Relaxed structures: AgGaSe2

In AgGaSe2, every Ag atom was replaced by Na, K or Au. Each began in the structure of AgGaSe2, and the atoms and the lattice relaxed within its symmetry.

AgGaSe2 (I-42d), relaxed in r2SCAN+D3(BJ) (GPAW):
{"group": "I-42d", "cell": {"a": 5.995, "c": 10.928}, "sites": [["Ag", "4a", 0, 0, 0], ["Ga", "4b", 0, 0, 0.5], ["Se", "8d", 0.2187, 0.25, 0.625]]}

AgGaSe2 (I-42d), relaxed in B1WC (VASP):
{"group": "I-42d", "cell": {"a": 5.924, "c": 10.988}, "sites": [["Ag", "4a", 0, 0, 0], ["Ga", "4b", 0, 0, 0.5], ["Se", "8d", 0.2209, 0.25, 0.625]]}

NaGaSe2 (I-42d), relaxed in r2SCAN+D3(BJ) (GPAW):
{"group": "I-42d", "cell": {"a": 6.652, "c": 9.309}, "sites": [["Ga", "4b", 0, 0, 0.5], ["Na", "4a", 0, 0, 0], ["Se", "8d", 0.1936, 0.25, 0.625]]}

NaGaSe2 (I-42d), relaxed in B1WC (VASP):
{"group": "I-42d", "cell": {"a": 6.644, "c": 9.329}, "sites": [["Ga", "4b", 0, 0, 0.5], ["Na", "4a", 0, 0, 0], ["Se", "8d", 0.1907, 0.75, 0.625]]}

KGaSe2 (I-42d), relaxed in r2SCAN+D3(BJ) (GPAW):
{"group": "I-42d", "cell": {"a": 7.256, "c": 8.521}, "sites": [["Ga", "4b", 0, 0, 0.5], ["K", "4a", 0, 0, 0], ["Se", "8d", 0.1626, 0.25, 0.625]]}

KGaSe2 (I-42d), relaxed in B1WC (VASP):
{"group": "I-42d", "cell": {"a": 7.22, "c": 8.625}, "sites": [["Ga", "4b", 0, 0, 0.5], ["K", "4a", 0, 0, 0], ["Se", "8d", 0.1605, 0.25, 0.625]]}

KGaSe2 (I-42d), relaxed in HSE06 (VASP):
{"group": "I-42d", "cell": {"a": 7.247, "c": 8.928}, "sites": [["Ga", "4b", 0, 0, 0.5], ["K", "4a", 0, 0, 0], ["Se", "8d", 0.1584, 0.75, 0.625]]}

KGaSe2 (I-42d), relaxed in LDA (SIESTA):
{"group": "I-42d", "cell": {"a": 7.227, "c": 8.296}, "sites": [["Ga", "4b", 0, 0, 0.5], ["K", "4a", 0, 0, 0], ["Se", "8d", 0.1682, 0.25, 0.625]]}

AuGaSe2 (I-42d), unstable to distortion according to a learned potential, relaxed in LDA (VASP):
{"group": "I-42d", "cell": {"a": 5.801, "c": 11.199}, "sites": [["Au", "4a", 0, 0, 0], ["Ga", "4b", 0, 0, 0.5], ["Se", "8d", 0.2314, 0.25, 0.625]]}

AuGaSe2 (I-42d), unstable to distortion according to a learned potential, relaxed in r2SCAN+D3(BJ) (GPAW):
{"group": "I-42d", "cell": {"a": 5.905, "c": 11.162}, "sites": [["Au", "4a", 0, 0, 0], ["Ga", "4b", 0, 0, 0.5], ["Se", "8d", 0.2251, 0.25, 0.625]]}

AuGaSe2 (I-42d), unstable to distortion according to a learned potential, relaxed in B1WC (VASP):
{"group": "I-42d", "cell": {"a": 5.841, "c": 11.177}, "sites": [["Au", "4a", 0, 0, 0], ["Ga", "4b", 0, 0, 0.5], ["Se", "8d", 0.2276, 0.25, 0.625]]}

AuGaSe2 (I-42d), held on the lattice of AgGaSe2, relaxed in r2SCAN+D3(BJ) (GPAW):
{"group": "I-42d", "cell": {"a": 5.995, "c": 10.927}, "sites": [["Au", "4a", 0, 0, 0], ["Ga", "4b", 0, 0, 0.5], ["Se", "8d", 0.2244, 0.25, 0.625]]}

AuGaSe2 (I-42d), held on the lattice of AgGaSe2, relaxed in B1WC (VASP):
{"group": "I-42d", "cell": {"a": 5.924, "c": 10.988}, "sites": [["Au", "4a", 0, 0, 0], ["Ga", "4b", 0, 0, 0.5], ["Se", "8d", 0.2271, 0.25, 0.625]]}

AuGaSe2 (I-42d), held on the lattice of AgGaSe2, relaxed in LDA (SIESTA):
{"group": "I-42d", "cell": {"a": 5.914, "c": 11.035}, "sites": [["Au", "4a", 0, 0, 0], ["Ga", "4b", 0, 0, 0.5], ["Se", "8d", 0.2284, 0.25, 0.625]]}
